Relaxed structures: TiSnS3Se

In TiSnS3Se, every Ti atom was replaced by Ge, Zr or Hf. Each began in the structure of TiSnS3Se, and the atoms and the lattice relaxed within its symmetry.

HfSnS3Se (P3m1), relaxed in r2SCAN+D3(BJ) (VASP):
{"group": "P3m1", "cell": {"a": 3.679, "c": 11.99}, "sites": [["Hf", "1b", "1/3", "2/3", 0.0033], ["S", "1a", 0, 0, 0.1204], ["S", "1c", "2/3", "1/3", 0.3707], ["S", "1c", "2/3", "1/3", 0.8857], ["Se", "1a", 0, 0, 0.6273], ["Sn", "1b", "1/3", "2/3", 0.4927]]}

HfSnS3Se (P3m1), held on the lattice of TiSnS3Se, relaxed in r2SCAN+D3(BJ) (VASP):
{"group": "P3m1", "cell": {"a": 3.589, "c": 11.776}, "sites": [["Hf", "1b", "1/3", "2/3", 0.0033], ["S", "1a", 0, 0, 0.1254], ["S", "1c", "2/3", "1/3", 0.3664], ["S", "1c", "2/3", "1/3", 0.8806], ["Se", "1a", 0, 0, 0.6316], ["Sn", "1b", "1/3", "2/3", 0.4926]]}

HfSnS3Se (P3m1), held on the lattice of TiSnS3Se, relaxed in PBE+D3(BJ) (VASP):
{"group": "P3m1", "cell": {"a": 3.574, "c": 11.492}, "sites": [["Hf", "1b", "1/3", "2/3", 0.0033], ["S", "1a", 0, 0, 0.1299], ["S", "1c", "2/3", "1/3", 0.3612], ["S", "1c", "2/3", "1/3", 0.8761], ["Se", "1a", 0, 0, 0.637], ["Sn", "1b", "1/3", "2/3", 0.4924]]}
